Computed properties of RhCuSbAs (P3m1)

RhCuSbAs was modelled from CoCuSbAs (P3m1; itself made from NiAs by substitution) by replacing Co by Rh.

We optimised the atoms and lattice with plane-wave PBEsol in VASP, keeping the symmetry. For comparison we relaxed it with the machine-learned potential PET-OMat-S.

Computing times, on virtual CPUs of a shared server
Method | k-points | One run
PBEsol (VASP) | 12×12×8 | 2.3 min on 2 CPUs
PET-OMat-S | n/a | under 1 s on 1 CPU
One run is the wall time to compute the 4-atom cell from scratch, at fixed geometry with those k-points, plus any analysis of its bands, orbitals and charges, which differs between methods.

The density of states is a broadened average over interpolated bands, and can be 20% or more from the value at the Fermi level itself. The Fermi velocity is from interpolated bands, which at times puts it 10 to 20% too low.

Property | PBEsol | PET-OMat-S
Formation energy (eV/atom) | −0.198 | −0.182
Volume per atom (Å³) | 17.45 | 18.23
Bulk modulus (GPa) | n/a | 102
Density of states at E_F (states/eV per atom) | 0.61 | n/a
Mean Fermi velocity (10⁵ m/s) | 5.6 | n/a

It has no band gap in PBEsol.

At 0 K, PET-OMat-S finds no imaginary vibration in a supercell of 32 atoms.

data_RhCuSbAs
_symmetry_space_group_name_H-M 'P3m1'
_symmetry_Int_Tables_number 156
_cell_length_a 3.917
_cell_length_b 3.917
_cell_length_c 5.255
_cell_angle_alpha 90
_cell_angle_beta 90
_cell_angle_gamma 120
loop_
_atom_site_label
_atom_site_fract_x
_atom_site_fract_y
_atom_site_fract_z
Rh1 0 0 0.9852
Cu1 0 0 0.5045
As1 0.6667 0.3333 0.7666
Sb1 0.3333 0.6667 0.2438